Relaxed structures: Ag5CuSn2

In Ag5CuSn2, every Cu atom was replaced by Pd or Au. Each began in the structure of Ag5CuSn2, and the atoms and the lattice relaxed within its symmetry.

Ag5PdSn2 (Pmm2), relaxed in r2SCAN:
{"group": "Pmm2", "cell": {"a": 4.764, "b": 5.868, "c": 5.223}, "sites": [["Ag", "1b", 0, 0.5, 0.3294], ["Ag", "2g", 0, 0.2477, 0.8449], ["Ag", "2h", 0.5, 0.2459, 0.1548], ["Pd", "1c", 0.5, 0, 0.6483], ["Sn", "1a", 0, 0, 0.3561], ["Sn", "1d", 0.5, 0.5, 0.6668]]}

Ag5AuSn2 (Pmm2), relaxed in r2SCAN:
{"group": "Pmm2", "cell": {"a": 4.805, "b": 5.951, "c": 5.271}, "sites": [["Ag", "1b", 0, 0.5, 0.3263], ["Ag", "2g", 0, 0.2522, 0.8429], ["Ag", "2h", 0.5, 0.2511, 0.1575], ["Au", "1c", 0.5, 0, 0.6703], ["Sn", "1a", 0, 0, 0.3434], ["Sn", "1d", 0.5, 0.5, 0.6591]]}

Ag5AuSn2 (Pmm2), held on the lattice of Ag5CuSn2, relaxed in r2SCAN:
{"group": "Pmm2", "cell": {"a": 4.719, "b": 5.896, "c": 5.199}, "sites": [["Ag", "1b", 0, 0.5, 0.3286], ["Ag", "2g", 0, 0.2523, 0.842], ["Ag", "2h", 0.5, 0.2513, 0.1587], ["Au", "1c", 0.5, 0, 0.6685], ["Sn", "1a", 0, 0, 0.3405], ["Sn", "1d", 0.5, 0.5, 0.6609]]}
